Relaxed structures: Na2TaNbO6

In Na2TaNbO6, one Na atom in 6 (site 2 of 2) was replaced by Mn or Cd. All runs used one cell of 30 atoms, in which the atoms and the lattice relaxed.

Mn substituting for Na (site 2 of 2) in Na2TaNbO6 (R3), 1 in 6, spin-polarized, relaxed in PBE (VASP):
30
Lattice="2.7521 4.7667 0 -2.7521 4.7667 0 0 0 13.8283" pbc="T T T"
Nb 0 0 0.02
Na 0 6.356 1.109
O 0.377 1.569 1.325
O -1.582 3.656 1.325
O 1.205 4.309 1.325
Ta 0 3.178 2.418
Mn 0 0 3.141
O -1.06 1.852 3.562
O 1.678 2.922 3.562
O -0.618 4.759 3.562
Nb 0 6.356 4.758
Na 0 3.178 5.903
O 1.167 5.242 5.854
O -1.548 5.902 5.854
O 0.381 7.923 5.854
Ta 0 0 7.003
O -0.342 1.585 8.151
O 1.551 3.679 8.151
O -1.209 4.27 8.151
Na 0 6.356 8.158
Nb 0 3.178 9.288
Na 0 0 10.334
O 1.202 2.086 10.478
O -1.547 2.683 10.478
O 0.345 4.765 10.478
Ta 0 6.356 11.573
Na 0 3.178 12.621
O -1.197 5.26 12.805
O 1.548 5.867 12.805
O -0.35 7.94 12.805

Cd substituting for Na (site 2 of 2) in Na2TaNbO6 (R3), 1 in 6, spin-polarized, relaxed in PBE (VASP):
30
Lattice="2.7739 4.8045 0 -2.7739 4.8045 0 0 0 13.773" pbc="T T T"
Nb 0 0 0.024
Na 0 6.406 1.163
O 0.356 1.598 1.255
O -1.567 3.697 1.255
O 1.212 4.313 1.255
Ta 0 3.203 2.334
Cd 0 0 3.455
O -1.135 1.979 3.53
O 1.627 2.832 3.53
O -0.492 4.798 3.53
Nb 0 6.406 4.736
Na 0 3.203 5.846
O 1.208 5.302 5.805
O -1.56 5.912 5.805
O 0.352 8.004 5.805
Ta 0 0 7.005
O -0.331 1.599 8.106
O 1.554 3.718 8.106
O -1.223 4.291 8.106
Na 0 6.406 8.179
Nb 0 3.203 9.266
Na 0 0 10.378
O 0.326 4.805 10.413
O -1.549 6.924 10.413
O 1.224 7.488 10.413
Ta 0 6.406 11.536
Na 0 3.203 12.626
O -1.222 5.318 12.719
O 1.553 5.892 12.719
O -0.331 8.008 12.719
